Relaxed structures: Ta2RuNiSn2

In Ta2RuNiSn2, every Ta atom was replaced by V or Nb. Each began in the structure of Ta2RuNiSn2, and the atoms and the lattice relaxed within its symmetry.

V2RuNiSn2 (I-42d), relaxed in PBEsol:
{"group": "I-42d", "cell": {"a": 5.896, "c": 11.736}, "sites": [["Ni", "4a", 0, 0, 0], ["Ru", "4b", 0, 0, 0.5], ["Sn", "8d", 0.2305, 0.25, 0.125], ["V", "8d", 0.2404, 0.75, 0.625]]}

V2RuNiSn2 (I-42d), relaxed in r2SCAN+rVV10:
{"group": "I-42d", "cell": {"a": 5.91, "c": 11.765}, "sites": [["Ni", "4a", 0, 0, 0], ["Ru", "4b", 0, 0, 0.5], ["Sn", "8d", 0.2304, 0.25, 0.125], ["V", "8d", 0.24, 0.75, 0.625]]}

Nb2RuNiSn2 (I-42d), relaxed in PBEsol:
{"group": "I-42d", "cell": {"a": 6.047, "c": 12.056}, "sites": [["Nb", "8d", 0.2475, 0.75, 0.625], ["Ni", "4a", 0, 0, 0], ["Ru", "4b", 0, 0, 0.5], ["Sn", "8d", 0.2374, 0.25, 0.125]]}

Nb2RuNiSn2 (I-42d), relaxed in r2SCAN+rVV10:
{"group": "I-42d", "cell": {"a": 6.067, "c": 12.098}, "sites": [["Nb", "8d", 0.2472, 0.75, 0.625], ["Ni", "4a", 0, 0, 0], ["Ru", "4b", 0, 0, 0.5], ["Sn", "8d", 0.2374, 0.25, 0.125]]}

V2RuNiSn2 (I-42d), held on the lattice of Ta2RuNiSn2, relaxed in r2SCAN:
{"group": "I-42d", "cell": {"a": 6.077, "c": 12.111}, "sites": [["Ni", "4a", 0, 0, 0], ["Ru", "4b", 0, 0, 0.5], ["Sn", "8d", 0.231, 0.25, 0.125], ["V", "8d", 0.2359, 0.75, 0.625]]}

V2RuNiSn2 (I-42d), held on the lattice of Ta2RuNiSn2, relaxed in PBEsol:
{"group": "I-42d", "cell": {"a": 6.046, "c": 12.047}, "sites": [["Ni", "4a", 0, 0, 0], ["Ru", "4b", 0, 0, 0.5], ["Sn", "8d", 0.2311, 0.25, 0.125], ["V", "8d", 0.2368, 0.75, 0.625]]}

V2RuNiSn2 (I-42d), held on the lattice of Ta2RuNiSn2, relaxed in r2SCAN+rVV10:
{"group": "I-42d", "cell": {"a": 6.059, "c": 12.074}, "sites": [["Ni", "4a", 0, 0, 0], ["Ru", "4b", 0, 0, 0.5], ["Sn", "8d", 0.231, 0.25, 0.125], ["V", "8d", 0.2365, 0.75, 0.625]]}
